Relaxed structures from a DFT study of Ta on Y's site in Y3Al5O12 (Ia-3d)

They can include metastable forms and reference structures, such as a clean host or a free molecule. Learned potentials proposed many of the starting structures, and made any amorphous part.

A periodic cell (Al20O48TaY11, charge +2), relaxed in r2SCAN:
80
Lattice="6.0052 6.0052 -6.0052 6.0052 6.0052 6.0052 6.0052 -6.0052 -6.0052" pbc="T T T"
O 11.819 0.493 -10.151
Al 10.529 0 -9.011
Al 9.022 2.999 -9
O 13.19 2.21 -8.645
O 9.409 1.209 -8.403
Al 12.002 2.961 -7.508
O 8.414 3.39 -7.207
O 7.778 -0.368 -6.606
O 6.611 -4.233 -6.358
O 11.417 1.767 -6.36
O 12.607 4.201 -6.396
Al 8.997 -1.499 -5.997
Al 12.013 0.011 -5.995
Y 8.999 1.502 -6.007
Al 9.02 4.501 -5.966
Y 15.005 4.503 -6.008
Al 11.999 5.993 -6.005
O 6.602 1.805 -5.618
O 10.232 -0.372 -5.426
O 13.784 6.372 -5.41
O 7.834 5.639 -5.212
O 8.405 -2.654 -4.779
O 14.419 2.611 -4.811
O 9.605 3.353 -4.773
Y 6.015 -2.961 -4.52
Al 5.997 3.047 -4.508
Y 12.022 3 -4.51
O 6.366 -0.618 -4.23
O 12.412 0.586 -4.237
O 11.613 5.397 -4.215
O 8.609 1.23 -3.593
O 15.415 4.795 -3.615
O 9.203 7.144 -3.496
O 4.819 2.406 -3.365
O 7.179 3.81 -3.369
O 13.242 8.409 -3.373
Al 8.999 -2.991 -2.991
Y 4.507 -0.002 -3.005
Al 7.487 0 -3.005
Y 10.51 -0.002 -3.005
Al 3.018 3.004 -3.017
Al 9.008 2.988 -3.018
Ta 7.508 6 -3.002
Al 10.493 6.004 -3.006
Y 13.514 6.004 -3.007
O 4.817 -2.407 -2.646
O 10.789 2.419 -2.635
O 13.243 3.6 -2.639
O 9.209 4.858 -2.514
O 8.61 -1.229 -2.416
O 2.646 1.223 -2.39
O 5.808 5.512 -1.861
O 6.365 0.617 -1.781
O 11.612 6.612 -1.795
Y 6.014 2.957 -1.487
Al 12.024 2.991 -1.508
Y 12.02 9.008 -1.503
O 8.405 2.652 -1.233
O 3.637 3.402 -1.219
O 9.606 8.657 -1.237
O 7.838 6.367 -0.812
O 4.193 -0.36 -0.6
O 10.235 0.371 -0.585
O 11.379 4.217 -0.403
Y 2.996 1.516 -0.046
Al 8.999 1.497 -0.014
Y 9.002 4.486 0.042
Al 11.999 6.015 -0.005
Al 9.02 7.507 -0.047
O 6.61 4.232 0.347
O 11.416 10.242 0.347
O 5.373 1.786 0.398
O 10.197 6.363 0.593
O 9.643 2.601 1.213
Al 6.016 3.013 1.503
O 8.651 4.78 2.383
O 4.78 3.583 2.629
Al 7.529 6.004 2.998
O 6.406 5.416 4.228
Al 6.014 5.991 5.989

A periodic cell (Al20O48TaY11, atomic moments summing to 1.6 μB), relaxed in r2SCAN:
80
Lattice="6.0052 6.0052 -6.0052 6.0052 6.0052 6.0052 6.0052 -6.0052 -6.0052" pbc="T T T"
O 11.684 0.633 -10.188
Al 10.53 -0.001 -9.011
O 13.251 2.342 -8.625
O 9.387 1.209 -8.403
Al 12.021 2.975 -7.511
O 8.411 3.372 -7.211
O 7.79 -0.365 -6.611
O 6.62 -4.225 -6.381
O 11.399 1.776 -6.375
O 12.611 4.205 -6.379
Al 9.004 -1.503 -6.009
Y 9.007 1.499 -6.007
Al 9 4.504 -5.981
Y 15.015 4.504 -6.009
Al 6.008 6.004 -5.992
O 6.605 1.799 -5.637
O 10.229 -0.374 -5.419
O 13.796 6.369 -5.406
O 7.77 5.617 -5.346
O 8.398 -2.63 -4.787
O 14.416 2.632 -4.805
O 9.622 3.369 -4.783
Y 6.019 -3.02 -4.507
Al 6.016 3.029 -4.506
Y 12.014 3.001 -4.504
O 6.369 -0.595 -4.223
O 12.386 0.599 -4.225
O 11.634 5.397 -4.215
O 8.636 1.219 -3.606
O 15.391 4.795 -3.614
O 9.338 7.182 -3.64
O 4.811 2.409 -3.371
O 7.246 3.664 -3.391
O 13.231 8.404 -3.371
Al 3.014 -3.004 -3.004
Y 4.502 0 -3.006
Al 7.503 0 -3.006
Y 10.511 -0.001 -3.005
Al 3.014 3.003 -3.006
Al 9.009 3.018 -3.006
Ta 7.51 6.003 -3.005
Al 10.492 6.004 -3.005
Y 13.512 6.004 -3.005
Al 9.008 8.991 -3.006
O 4.811 -2.41 -2.64
O 10.793 2.413 -2.632
O 13.231 3.605 -2.64
O 8.636 -1.22 -2.406
O 2.64 1.218 -2.41
O 9.338 4.826 -2.371
O 6.37 0.593 -1.788
O 5.678 5.37 -1.827
O 11.634 6.613 -1.796
Y 6.019 3.018 -1.507
Al 12.017 3.003 -1.502
Y 12.013 9.008 -1.504
O 8.397 2.629 -1.224
O 3.603 3.371 -1.214
O 9.622 8.64 -1.229
O 7.769 6.393 -0.667
O 4.2 -0.368 -0.597
O 10.229 0.372 -0.591
O 11.412 4.214 -0.372
Al 5.997 -0.002 -0.002
Y 2.991 1.495 0.012
Al 9.005 1.502 -0.003
Y 8.997 4.51 -0.019
Al 6.008 6.005 -0.018
Al 12.001 6.006 -0.004
Al 9 7.505 -0.03
O 5.407 1.79 0.365
O 6.619 4.223 0.37
O 11.399 10.233 0.365
O 10.206 6.372 0.591
O 9.608 2.633 1.209
Al 6.012 3.001 1.497
O 8.645 4.785 2.404
O 4.788 3.59 2.626
Al 7.513 6.004 2.999
O 6.38 5.404 4.219

A periodic cell (Al20O48TaY11, charge -2), relaxed in r2SCAN:
80
Lattice="6.0052 6.0052 -6.0052 6.0052 6.0052 6.0052 6.0052 -6.0052 -6.0052" pbc="T T T"
O 11.619 0.673 -10.269
Al 10.576 0.034 -9.032
O 13.257 2.31 -8.542
O 9.391 1.22 -8.426
Al 12.008 2.974 -7.48
O 8.418 3.358 -7.234
O 7.795 -0.365 -6.609
O 6.624 -4.215 -6.406
O 12.616 4.203 -6.353
O 11.318 1.81 -6.341
Al 8.982 -1.516 -5.991
Al 6 0.002 -5.997
Y 9.002 1.5 -6.028
Al 9.017 4.494 -6.01
Y 15.028 4.503 -5.984
Al 6.039 6.007 -5.969
Al 11.938 0.015 -5.924
O 6.623 1.811 -5.623
O 7.8 5.624 -5.49
O 10.187 -0.38 -5.374
O 13.815 6.372 -5.393
O 8.376 -2.643 -4.768
O 14.47 2.64 -4.809
O 9.628 3.332 -4.827
Y 5.997 -3.054 -4.507
Al 6.035 3.043 -4.491
Y 12.007 3.007 -4.498
O 6.381 -0.597 -4.226
O 12.32 0.631 -4.151
O 11.647 5.443 -4.197
O 9.358 7.191 -3.659
O 8.631 1.199 -3.623
O 15.422 4.805 -3.589
O 7.278 3.673 -3.409
O 13.225 8.401 -3.372
O 4.84 2.434 -3.344
Y 4.507 0.02 -3.029
Al 7.499 -0.007 -3
Y 10.497 -0.009 -2.959
Al 3.041 3.009 -3.003
Al 9.022 2.962 -3.041
Y 13.525 6.01 -3.01
Al 9.003 8.969 -2.995
Al 10.48 6.031 -2.941
O 13.233 3.613 -2.656
O 4.825 -2.412 -2.638
O 10.813 2.354 -2.636
O 9.506 4.639 -2.519
Ta 7.706 5.941 -2.544
O 8.618 -1.232 -2.404
O 2.642 1.229 -2.416
O 6.379 0.573 -1.786
O 5.668 5.478 -1.76
O 11.678 6.638 -1.776
Al 12.017 3.007 -1.515
Y 6.129 3.14 -1.494
Y 12.022 9.02 -1.494
O 8.407 2.565 -1.253
O 3.587 3.384 -1.202
O 9.661 8.701 -1.223
O 4.235 -0.381 -0.602
O 10.227 0.362 -0.609
O 11.452 4.222 -0.381
O 7.599 6.518 -0.411
Y 8.95 4.592 -0.182
Al 9.026 7.488 -0.093
Al 6.007 0.016 -0.001
Y 3.003 1.475 0.025
Al 9.024 1.511 0.005
O 5.422 1.798 0.351
O 6.569 4.254 0.448
O 11.408 10.234 0.378
O 10.243 6.407 0.616
O 9.607 2.657 1.198
Al 5.997 2.989 1.507
O 8.642 4.804 2.447
O 4.776 3.581 2.632
Al 9.015 3.022 2.969
Al 7.501 6.013 3.011
O 6.363 5.384 4.214

A periodic cell (Al20O48TaY11, charge -1, atomic moments summing to 0.8 μB), relaxed in r2SCAN:
80
Lattice="6.0052 6.0052 -6.0052 6.0052 6.0052 6.0052 6.0052 -6.0052 -6.0052" pbc="T T T"
O 11.689 0.617 -10.178
Al 10.525 0.019 -9.011
O 13.249 2.37 -8.595
O 9.378 1.227 -8.412
Al 12.021 2.987 -7.495
O 8.417 3.369 -7.21
O 7.799 -0.358 -6.607
O 6.622 -4.226 -6.376
O 11.38 1.798 -6.353
O 12.622 4.212 -6.364
Al 9.005 -1.499 -5.994
Al 11.998 0.021 -5.991
Y 9.005 1.504 -6.008
Al 9.015 4.502 -5.986
Y 15.022 4.511 -5.998
Al 6.036 5.999 -5.967
O 6.603 1.793 -5.641
O 10.22 -0.364 -5.382
O 7.786 5.606 -5.389
O 13.811 6.373 -5.397
O 8.401 -2.626 -4.773
O 14.43 2.65 -4.781
O 9.648 3.365 -4.789
Y 6.023 -3.04 -4.487
Al 6.015 3.02 -4.51
Y 12.025 3.019 -4.495
O 6.378 -0.591 -4.219
O 12.383 0.627 -4.205
O 11.656 5.416 -4.22
O 8.649 1.213 -3.617
O 15.392 4.804 -3.602
O 9.348 7.185 -3.617
O 4.82 2.425 -3.361
O 7.278 3.641 -3.445
O 13.227 8.409 -3.364
Al 3.013 -2.985 -3.014
Y 4.509 0.014 -3.006
Al 7.511 0.002 -3.001
Y 10.516 -0.006 -2.988
Al 3.029 3.012 -2.981
Al 9.03 3.004 -3.014
Al 10.508 6.018 -3.014
Y 13.519 6.012 -2.999
Al 8.998 8.976 -2.989
Ta 7.515 5.871 -2.835
O 4.811 -2.404 -2.628
O 10.81 2.396 -2.629
O 13.232 3.615 -2.633
O 8.646 -1.212 -2.392
O 2.643 1.226 -2.4
O 9.426 4.785 -2.393
O 6.383 0.585 -1.786
O 5.599 5.412 -1.766
O 11.645 6.615 -1.793
Al 12.025 3.004 -1.493
Y 6.107 3.125 -1.511
Y 12.02 9.012 -1.499
O 8.426 2.58 -1.244
O 3.59 3.377 -1.198
O 9.633 8.651 -1.212
O 4.22 -0.368 -0.594
O 10.247 0.367 -0.577
O 7.747 6.464 -0.62
O 11.436 4.213 -0.364
Y 8.922 4.528 -0.106
Al 6.01 0.02 -0.01
Y 2.999 1.486 0.043
Al 9.025 1.501 0.008
Al 11.998 5.995 0
Al 9.014 7.527 -0.003
O 5.421 1.803 0.364
O 6.601 4.259 0.434
O 11.4 10.228 0.366
O 10.21 6.378 0.588
O 9.607 2.645 1.208
Al 6.003 3.002 1.508
O 8.646 4.798 2.426
O 4.781 3.584 2.643
Al 7.516 6.013 3.009
O 6.378 5.402 4.218

A periodic cell (Al20O48TaY11, charge +1, atomic moments summing to 0.8 μB), relaxed in r2SCAN:
80
Lattice="6.0052 6.0052 -6.0052 6.0052 6.0052 6.0052 6.0052 -6.0052 -6.0052" pbc="T T T"
O 11.757 0.521 -10.168
Al 10.52 -0.001 -9.011
Al 15.005 2.999 -8.995
O 13.207 2.26 -8.62
O 9.394 1.213 -8.409
Al 12.007 2.971 -7.502
O 8.412 3.382 -7.215
O 7.786 -0.373 -6.606
O 6.613 -4.235 -6.365
O 11.405 1.776 -6.36
O 12.609 4.209 -6.388
Al 9.002 -1.505 -5.998
Al 12.02 0.015 -6.011
Y 9.004 1.499 -6.01
Al 9.014 4.496 -5.977
Y 15.009 4.506 -6.006
Al 6.016 5.989 -6.005
O 6.604 1.796 -5.628
O 10.234 -0.374 -5.422
O 13.791 6.377 -5.411
O 7.815 5.614 -5.266
O 8.403 -2.646 -4.776
O 14.417 2.621 -4.802
O 9.616 3.354 -4.782
Y 6.023 -3.005 -4.506
Al 6.002 3.034 -4.514
Y 12.018 3.003 -4.506
O 6.369 -0.615 -4.226
O 12.403 0.593 -4.232
O 11.628 5.403 -4.219
O 8.619 1.226 -3.6
O 15.399 4.791 -3.608
O 9.264 7.162 -3.527
O 4.812 2.408 -3.37
O 7.2 3.748 -3.396
O 13.236 8.41 -3.378
Al 3.014 -3.002 -3.006
Y 4.507 -0.001 -3.005
Al 7.492 -0.001 -3.006
Y 10.51 -0.001 -3.006
Al 3.014 3.001 -3.006
Al 9.001 3.004 -3.021
Ta 7.507 6.003 -3.005
Al 10.502 6.004 -3.006
Y 13.514 6.005 -3.006
O 4.811 -2.41 -2.641
O 10.788 2.417 -2.632
O 13.236 3.599 -2.634
O 9.266 4.845 -2.483
O 8.619 -1.226 -2.411
O 2.643 1.219 -2.391
O 6.369 0.614 -1.786
O 5.75 5.482 -1.846
O 11.628 6.606 -1.792
Y 6.023 3.003 -1.503
Al 12.019 2.991 -1.502
Y 12.017 9.005 -1.507
O 8.403 2.644 -1.236
O 3.627 3.388 -1.214
O 9.616 8.655 -1.228
O 7.815 6.394 -0.748
O 4.199 -0.365 -0.597
O 10.234 0.373 -0.588
O 11.389 4.213 -0.389
Al 5.997 -0.001 -0.004
Y 2.988 1.502 -0.001
Al 9.002 1.503 -0.014
Y 8.992 4.501 -0.004
Al 12.002 6.005 -0.002
Al 9.014 7.513 -0.034
O 11.405 10.233 0.348
O 5.383 1.791 0.384
O 6.613 4.234 0.355
O 10.204 6.368 0.591
O 9.633 2.615 1.208
Al 6.014 3.012 1.496
O 8.648 4.785 2.385
O 4.782 3.587 2.626
Al 7.523 6.004 2.999
O 6.397 5.41 4.225

A periodic cell (Al20O48TaY11, charge -1, atomic moments summing to 0.8 μB), relaxed in r2SCAN:
80
Lattice="6.0052 6.0052 -6.0052 6.0052 6.0052 6.0052 6.0052 -6.0052 -6.0052" pbc="T T T"
O 11.622 0.614 -10.216
Al 10.512 -0.006 -9.01
O 13.265 2.372 -8.581
O 9.372 1.21 -8.409
Al 12.015 2.982 -7.499
O 8.413 3.36 -7.221
O 7.795 -0.368 -6.612
O 6.607 -4.246 -6.409
O 11.384 1.783 -6.368
O 12.605 4.211 -6.369
Al 9.01 -1.505 -6.009
Al 12.011 0.007 -6.03
Y 9.005 1.496 -6.011
Al 9.002 4.49 -5.991
Y 15.01 4.505 -6.005
Al 6.001 5.99 -5.995
O 6.602 1.79 -5.646
O 10.228 -0.371 -5.412
O 7.752 5.571 -5.377
O 13.799 6.368 -5.405
O 8.408 -2.605 -4.769
O 14.416 2.637 -4.8
O 9.634 3.36 -4.792
Y 6.059 -3.087 -4.493
Al 6.011 3.019 -4.515
Y 12.013 3.002 -4.504
O 6.373 -0.589 -4.222
O 12.379 0.606 -4.221
O 11.644 5.401 -4.218
O 8.64 1.212 -3.615
O 15.376 4.786 -3.606
O 9.394 7.207 -3.624
O 4.807 2.411 -3.375
O 7.253 3.634 -3.426
O 13.222 8.401 -3.372
Y 4.501 -0.005 -3.006
Al 7.504 -0.001 -3.006
Y 10.51 -0.002 -3.008
Al 3.011 2.993 -2.992
Al 9.006 3.021 -3.016
Ta 7.508 6.029 -3.033
Al 10.504 6 -3.003
Y 13.511 6.001 -3.005
Al 9.011 8.992 -2.993
O 4.809 -2.419 -2.637
O 10.79 2.404 -2.638
O 13.221 3.602 -2.64
O 8.641 -1.214 -2.394
O 2.635 1.213 -2.419
O 9.379 4.806 -2.383
O 6.372 0.585 -1.788
O 5.631 5.381 -1.81
O 11.645 6.602 -1.79
Al 12.008 3 -1.502
Y 6.043 3.067 -1.522
Y 12.013 9.002 -1.506
O 8.401 2.609 -1.239
O 3.586 3.36 -1.207
O 9.635 8.645 -1.218
O 4.199 -0.373 -0.592
O 10.224 0.366 -0.604
O 7.758 6.423 -0.642
O 11.424 4.205 -0.366
Y 8.969 4.521 -0.069
Al 5.992 0.011 -0.005
Al 9.006 1.5 -0.005
Al 12 5.989 0.003
Al 9.001 7.51 -0.023
Y 2.945 1.477 0.078
O 5.42 1.796 0.358
O 6.613 4.234 0.385
O 11.381 10.22 0.356
O 10.205 6.371 0.586
O 9.591 2.636 1.2
Al 6.006 3.001 1.494
O 8.64 4.783 2.409
O 4.789 3.599 2.63
Al 9.02 3.002 2.985
Al 7.509 6.002 2.998
O 6.372 5.391 4.21

A periodic cell (Al40O96TaY23, charge +2), relaxed in r2SCAN:
160
Lattice="0 0 -12.0104 0 12.0104 0 12.0104 0 0" pbc="T T T"
Al 9 1.5 -11.998
Al 3 4.503 -11.99
Al 6.005 6.003 -12.009
Al 3.008 10.505 -11.972
O 11.422 10.241 -11.658
O 5.362 1.773 -11.614
O 6.609 4.21 -11.636
O 0.613 7.812 -11.614
O 7.778 0.367 -11.397
O 4.212 5.636 -11.381
O 10.232 6.374 -11.405
O 1.83 11.645 -11.209
O 9.651 2.607 -10.781
O 2.396 3.347 -10.774
O 8.419 8.646 -10.795
O 3.591 9.36 -10.778
Y 0.011 3.045 -10.524
Al 6.013 2.991 -10.507
Y 6.017 8.995 -10.512
Al 12.006 9.049 -10.513
O 0.365 5.386 -10.224
O 6.366 6.617 -10.213
O 5.598 11.407 -10.215
O 11.826 0.495 -10.143
O 8.647 4.785 -9.609
O 2.594 7.247 -9.589
O 9.416 10.804 -9.612
O 3.188 1.135 -9.503
O 7.235 2.389 -9.375
O 4.773 3.551 -9.38
O 10.83 8.412 -9.367
O 1.172 9.818 -9.372
Al 4.482 0 -9.008
Y 7.507 0 -9.009
Al 10.532 0.001 -9.008
Al 2.995 3.012 -8.993
Al 9.022 3.002 -9.004
Al 1.484 6.006 -9.007
Y 4.494 6.005 -9.008
Al 7.511 6.006 -9.008
Y 10.502 6.005 -9.007
Al 3 8.998 -9.021
Al 9.023 9.009 -9.011
Ta 1.502 12.007 -9.006
O 1.174 2.202 -8.642
O 10.829 3.601 -8.647
O 4.775 8.458 -8.635
O 7.236 9.622 -8.641
O 3.192 10.872 -8.513
O 9.415 1.208 -8.405
O 2.594 4.765 -8.425
O 8.647 7.226 -8.407
O 11.822 11.515 -7.87
O 5.598 0.603 -7.801
O 6.366 5.394 -7.804
O 0.365 6.626 -7.791
Y 6.016 3.015 -7.504
Al 12.006 2.964 -7.502
Y 0.011 8.966 -7.49
Al 6.015 9.02 -7.508
O 3.592 2.65 -7.238
O 8.419 3.365 -7.221
O 2.396 8.664 -7.242
O 9.651 9.404 -7.234
O 1.831 0.364 -6.814
O 10.232 5.637 -6.61
O 4.211 6.374 -6.635
O 7.778 11.643 -6.619
O 11.422 1.77 -6.358
O 0.612 4.201 -6.4
O 6.61 7.801 -6.379
O 5.362 10.237 -6.4
Al 0.004 0.014 -5.996
Al 5.991 0.004 -6.007
Al 3.008 1.505 -6.046
Y 8.997 1.504 -5.993
Y 3.003 4.505 -5.993
Al 9.015 4.506 -6.003
Al 0.001 5.998 -6.005
Al 6.005 6.008 -6.007
Al 3 7.507 -6.025
Y 9.011 7.506 -6.005
Y 2.992 10.493 -5.963
Al 8.999 10.511 -6.017
O 0.607 10.245 -5.661
O 6.594 1.787 -5.643
O 5.395 4.221 -5.638
O 11.416 7.804 -5.633
O 10.239 11.638 -5.455
O 4.183 0.359 -5.408
O 7.794 5.639 -5.408
O 1.787 6.376 -5.416
O 2.39 2.606 -4.809
O 9.619 3.37 -4.787
O 3.598 8.636 -4.801
O 8.404 9.382 -4.798
Y 0 3.015 -4.503
Al 5.998 3.005 -4.502
Al 0.003 9.028 -4.504
Y 6.002 9.008 -4.503
O 0.409 0.582 -4.244
O 11.648 5.396 -4.22
O 5.63 6.613 -4.221
O 6.366 11.41 -4.223
O 8.647 1.205 -3.614
O 3.365 4.787 -3.613
O 9.383 7.224 -3.61
O 2.638 10.794 -3.623
O 4.782 2.398 -3.371
O 7.219 3.6 -3.369
O 1.216 8.418 -3.373
O 10.802 9.637 -3.371
Al 1.52 0 -3.003
Y 4.511 0.001 -3.001
Al 7.503 0 -3.003
Y 10.519 0.001 -3.002
Al 3.001 3.002 -3.01
Al 9.009 3.001 -3
Y 1.501 6.004 -3.003
Al 4.501 6.005 -3.003
Y 7.507 6.005 -3.003
Al 10.512 6.006 -3.002
Al 3.002 9.007 -2.995
Al 9.009 9.01 -3.005
O 10.802 2.373 -2.633
O 1.216 3.592 -2.633
O 7.219 8.41 -2.636
O 4.782 9.613 -2.635
O 2.638 1.216 -2.382
O 9.382 4.787 -2.395
O 3.365 7.223 -2.393
O 8.647 10.806 -2.391
O 6.367 0.602 -1.782
O 5.631 5.397 -1.784
O 11.648 6.615 -1.784
O 0.409 11.429 -1.762
Al 0.003 2.983 -1.5
Y 6.001 3.002 -1.502
Y 0 8.995 -1.502
Al 5.999 9.005 -1.503
O 8.404 2.629 -1.207
O 3.597 3.375 -1.204
O 9.619 8.64 -1.218
O 2.391 9.403 -1.198
O 1.787 5.635 -0.59
O 7.794 6.371 -0.598
O 4.185 11.651 -0.597
O 10.24 0.373 -0.549
O 11.416 4.207 -0.372
O 5.395 7.79 -0.368
O 6.595 10.223 -0.362
O 0.607 1.766 -0.343
Y 2.992 1.517 -0.042
Y 9.012 4.505 0.001
Al 0.002 6.013 0
Y 3.003 7.506 -0.012
Al 9.015 7.505 -0.002
Y 8.998 10.507 -0.013
Al 0.007 11.996 -0.009
Al 5.991 12.007 0.001

A periodic cell (Al40O96TaY23, atomic moments summing to 1.6 μB), relaxed in r2SCAN:
160
Lattice="0 0 -12.0104 0 12.0104 0 12.0104 0 0" pbc="T T T"
Y 2.975 1.493 -11.989
Al 8.998 1.5 -12.004
Al 3.004 4.504 -12.006
Y 9.018 4.5 -12.005
Al 0.004 6.005 -12.007
Al 6.008 6.004 -12.009
Al 2.986 10.51 -11.983
Al 0 12.009 -11.994
Al 5.988 12.008 -12.005
O 5.394 1.785 -11.633
O 6.613 4.215 -11.639
O 0.609 7.803 -11.635
O 11.396 10.232 -11.641
O 7.781 0.366 -11.404
O 4.219 5.637 -11.4
O 10.228 6.374 -11.404
O 1.758 11.622 -11.345
O 9.617 2.626 -10.793
O 2.397 3.374 -10.788
O 8.412 8.641 -10.796
O 3.616 9.377 -10.786
Y 0.026 2.981 -10.504
Al 6.014 2.996 -10.508
Al 0.016 9.036 -10.508
Y 6.009 9.008 -10.507
O 11.69 0.631 -10.184
O 0.376 5.403 -10.222
O 6.377 6.611 -10.219
O 5.623 11.401 -10.214
O 3.322 1.176 -9.639
O 8.651 4.788 -9.607
O 2.632 7.228 -9.609
O 9.389 10.804 -9.618
O 7.231 2.396 -9.375
O 4.788 3.586 -9.381
O 10.821 8.416 -9.375
O 1.244 9.674 -9.395
Ta 1.501 -0.001 -9.008
Al 4.479 0 -9.008
Y 7.506 0 -9.009
Al 10.533 0 -9.008
Al 3.002 2.986 -9.006
Al 9.025 2.997 -9.005
Al 1.506 6.005 -9.008
Y 4.506 6.006 -9.008
Al 7.516 6.005 -9.008
Y 10.52 6.006 -9.008
Al 3.002 9.024 -9.009
Al 9.025 9.014 -9.011
O 1.244 2.338 -8.621
O 10.821 3.596 -8.64
O 4.788 8.425 -8.635
O 7.231 9.615 -8.642
O 9.389 1.207 -8.399
O 2.632 4.783 -8.406
O 8.651 7.223 -8.409
O 3.323 10.834 -8.377
O 5.623 0.609 -7.802
O 6.376 5.4 -7.797
O 0.376 6.609 -7.794
O 11.689 11.379 -7.832
Al 0.016 2.975 -7.507
Y 6.009 3.002 -7.51
Y 0.026 9.03 -7.514
Al 6.014 9.015 -7.507
O 3.616 2.634 -7.229
O 8.412 3.369 -7.22
O 2.397 8.637 -7.228
O 9.617 9.385 -7.223
O 1.757 0.387 -6.672
O 10.228 5.637 -6.611
O 4.219 6.373 -6.616
O 7.782 11.644 -6.613
O 11.396 1.778 -6.374
O 0.609 4.208 -6.381
O 6.612 7.795 -6.377
O 5.395 10.226 -6.382
Al -0.001 0.002 -6.021
Al 5.988 0.003 -6.011
Al 2.985 1.5 -6.034
Y 9.003 1.498 -6.006
Y 3.005 4.501 -6.006
Al 9.014 4.505 -6.006
Al 0.004 6.005 -6.01
Al 6.008 6.007 -6.007
Al 3.005 7.507 -6.01
Y 9.018 7.511 -6.011
Y 2.976 10.518 -6.026
Al 8.998 10.51 -6.012
O 6.601 1.788 -5.639
O 5.401 4.219 -5.638
O 11.412 7.799 -5.642
O 0.606 10.231 -5.634
O 4.192 0.368 -5.412
O 7.797 5.638 -5.403
O 1.791 6.371 -5.404
O 10.224 11.638 -5.422
O 2.394 2.627 -4.801
O 9.611 3.37 -4.789
O 3.6 8.645 -4.797
O 8.4 9.379 -4.793
Al 5.998 3.002 -4.503
Y 12.007 3.002 -4.507
Y 5.995 9.014 -4.508
Al 12.007 9.013 -4.505
O 0.369 0.602 -4.226
O 11.643 5.401 -4.22
O 5.634 6.61 -4.219
O 6.361 11.412 -4.221
O 8.636 1.211 -3.608
O 3.369 4.788 -3.607
O 9.378 7.222 -3.608
O 2.625 10.796 -3.605
O 4.784 2.397 -3.371
O 7.215 3.605 -3.37
O 1.21 8.406 -3.369
O 10.793 9.618 -3.371
Al 1.496 0 -3.003
Y 4.491 0.001 -3.003
Al 7.496 0 -3.003
Y 10.506 0.001 -3.002
Al 2.997 2.999 -3.003
Al 9.004 3.001 -3.001
Y 1.501 6.005 -3.003
Al 4.502 6.005 -3.003
Y 7.506 6.005 -3.003
Al 10.51 6.005 -3.003
Al 2.997 9.012 -3.003
Al 9.004 9.01 -3.004
O 10.793 2.393 -2.635
O 1.21 3.604 -2.637
O 7.215 8.405 -2.636
O 4.784 9.614 -2.634
O 2.625 1.215 -2.399
O 9.377 4.789 -2.398
O 3.369 7.223 -2.4
O 8.636 10.799 -2.397
O 6.361 0.599 -1.785
O 5.634 5.4 -1.787
O 11.643 6.609 -1.786
O 0.369 11.409 -1.78
Y 5.995 2.997 -1.498
Al 12.008 2.999 -1.501
Al 5.999 9.008 -1.503
Y 12.008 9.008 -1.498
O 8.4 2.631 -1.213
O 3.6 3.366 -1.209
O 9.612 8.641 -1.217
O 2.393 9.383 -1.205
O 10.224 0.373 -0.583
O 1.792 5.639 -0.602
O 7.797 6.372 -0.603
O 4.192 11.643 -0.593
O 0.606 1.78 -0.372
O 11.412 4.212 -0.364
O 5.4 7.792 -0.367
O 6.601 10.223 -0.367
Y 3.005 7.51 0
Al 9.013 7.505 0
Y 9.003 10.512 0
